Relaxed structures: Ta2NbW5

The amount of Hf in Ta2NbW5 was varied, by putting it in place of one Ta atom (next to 2 Nb, 2 Ta and 4 W) in cells of 32 and 16 atoms. In each cell the atoms and the lattice relaxed.

Ta2NbW5 (P2/m), relaxed in PBEsol:
{"group": "P2/m", "cell": {"a": 2.77, "b": 9.024, "c": 5.282, "beta": 99.99}, "sites": [["Nb", "1a", 0, 0, 0], ["Ta", "1g", 0.5, 0, 0.5], ["Ta", "1h", 0.5, 0.5, 0.5], ["W", "1b", 0, 0.5, 0], ["W", "4o", 0.2464, 0.2528, 0.7508]]}

Ta2NbW5 (P2/m), relaxed in HSE06:
{"group": "P2/m", "cell": {"a": 2.788, "b": 9.04, "c": 5.301, "beta": 100.05}, "sites": [["Nb", "1a", 0, 0, 0], ["Ta", "1g", 0.5, 0, 0.5], ["Ta", "1h", 0.5, 0.5, 0.5], ["W", "1b", 0, 0.5, 0], ["W", "4o", 0.2451, 0.253, 0.7508]]}

Hf substituting for Ta (next to 2 Nb, 2 Ta and 4 W) in Ta2NbW5 (P2/m), 12.5% Hf, relaxed in r2SCAN:
{"group": "P2/m", "cell": {"a": 7.013, "b": 9.077, "c": 8.356, "beta": 92.76}, "sites": [["Hf", "1g", 0.5, 0, 0.5], ["Nb", "2m", 0.1215, 0, 0.3743], ["Nb", "2m", 0.3754, 0, 0.1257], ["Ta", "1a", 0, 0, 0], ["Ta", "1b", 0, 0.5, 0], ["Ta", "1h", 0.5, 0.5, 0.5], ["Ta", "2m", 0.2479, 0, 0.753], ["Ta", "2n", 0.2492, 0.5, 0.7503], ["W", "2n", 0.1237, 0.5, 0.3751], ["W", "2n", 0.3749, 0.5, 0.1252], ["W", "4o", 0.0623, 0.2534, 0.1887], ["W", "4o", 0.1887, 0.2533, 0.5611], ["W", "4o", 0.3119, 0.2531, 0.9387], ["W", "4o", 0.4376, 0.2559, 0.3094]]}

Hf substituting for Ta (next to 2 Nb, 2 Ta and 4 W) in Ta2NbW5 (P2/m), 12.5% Hf, relaxed in PBEsol:
{"group": "P2/m", "cell": {"a": 6.967, "b": 9.041, "c": 8.302, "beta": 92.72}, "sites": [["Hf", "1g", 0.5, 0, 0.5], ["Nb", "2m", 0.122, 0, 0.3745], ["Nb", "2m", 0.3753, 0, 0.1253], ["Ta", "1a", 0, 0, 0], ["Ta", "1b", 0, 0.5, 0], ["Ta", "1h", 0.5, 0.5, 0.5], ["Ta", "2m", 0.2479, 0, 0.7526], ["Ta", "2n", 0.2493, 0.5, 0.7503], ["W", "2n", 0.1241, 0.5, 0.3751], ["W", "2n", 0.375, 0.5, 0.1251], ["W", "4o", 0.0625, 0.2531, 0.1886], ["W", "4o", 0.1883, 0.2531, 0.5613], ["W", "4o", 0.3119, 0.2529, 0.9386], ["W", "4o", 0.4376, 0.2553, 0.3097]]}

Hf substituting for Ta (next to 2 Nb, 2 Ta and 4 W) in Ta2NbW5 (P2/m), 12.5% Hf, relaxed in HSE06:
{"group": "P2/m", "cell": {"a": 7.01, "b": 9.039, "c": 8.357, "beta": 92.95}, "sites": [["Hf", "1g", 0.5, 0, 0.5], ["Nb", "2m", 0.1208, 0, 0.3742], ["Nb", "2m", 0.3755, 0, 0.126], ["Ta", "1a", 0, 0, 0], ["Ta", "1b", 0, 0.5, 0], ["Ta", "1h", 0.5, 0.5, 0.5], ["Ta", "2m", 0.2481, 0, 0.7532], ["Ta", "2n", 0.2492, 0.5, 0.7504], ["W", "2n", 0.1233, 0.5, 0.3751], ["W", "2n", 0.3748, 0.5, 0.1253], ["W", "4o", 0.0623, 0.2532, 0.1889], ["W", "4o", 0.1891, 0.2529, 0.5607], ["W", "4o", 0.312, 0.2529, 0.9389], ["W", "4o", 0.4374, 0.256, 0.3089]]}

Hf substituting for Ta (next to 2 Nb, 2 Ta and 4 W) in Ta2NbW5 (P2/m), 25% Hf, relaxed in r2SCAN:
16
Lattice="-1.8763 0 -5.2302 5.6137 0 0.0053 0 -9.092 0" pbc="T T T"
W 0.016 -6.765 -3.934
W 2.815 -6.786 -3.923
W 0.016 -2.327 -3.934
W 2.815 -2.306 -3.923
Ta -0.938 -4.546 -2.615
Ta 1.869 -4.546 -2.612
Hf -0.938 0 -2.615
Ta 1.869 0 -2.612
W 0.922 -6.786 -1.302
W 3.721 -6.765 -1.291
W 0.922 -2.306 -1.302
W 3.721 -2.327 -1.291
W 0 -4.546 0
W 2.807 -4.546 0.003
Nb 0 0 0
Nb 2.807 0 0.003

Hf substituting for Ta (next to 2 Nb, 2 Ta and 4 W) in Ta2NbW5 (P2/m), 25% Hf, relaxed in PBEsol:
16
Lattice="-1.8623 0 -5.2117 5.5615 0 0.009 0 -9.0503 0" pbc="T T T"
W 2.784 -6.757 -3.907
W 0.01 -6.738 -3.919
W 0.01 -2.312 -3.919
W 2.784 -2.293 -3.907
Ta -0.931 -4.525 -2.606
Ta 1.85 -4.525 -2.601
Hf -0.931 0 -2.606
Ta 1.85 0 -2.601
W 0.915 -6.757 -1.296
W 3.689 -6.738 -1.284
W 0.915 -2.293 -1.296
W 3.689 -2.312 -1.284
W 0 -4.525 0
W 2.781 -4.525 0.005
Nb 0 0 0
Nb 2.781 0 0.005

Hf substituting for Ta (next to 2 Nb, 2 Ta and 4 W) in Ta2NbW5 (P2/m), 25% Hf, relaxed in HSE06:
16
Lattice="-1.8821 0 -5.2084 5.6391 0 0.0025 0 -9.0529 0" pbc="T T T"
W 2.833 -6.759 -3.91
W 0.021 -6.736 -3.92
W 0.021 -2.317 -3.92
W 2.833 -2.293 -3.91
Ta -0.941 -4.526 -2.604
Ta 1.878 -4.526 -2.603
Hf -0.941 0 -2.604
Ta 1.878 0 -2.603
W 0.924 -6.759 -1.296
W 3.736 -6.736 -1.286
W 0.924 -2.293 -1.296
W 3.736 -2.317 -1.286
W 0 -4.526 0
W 2.82 -4.526 0.001
Nb 0 0 0
Nb 2.82 0 0.001
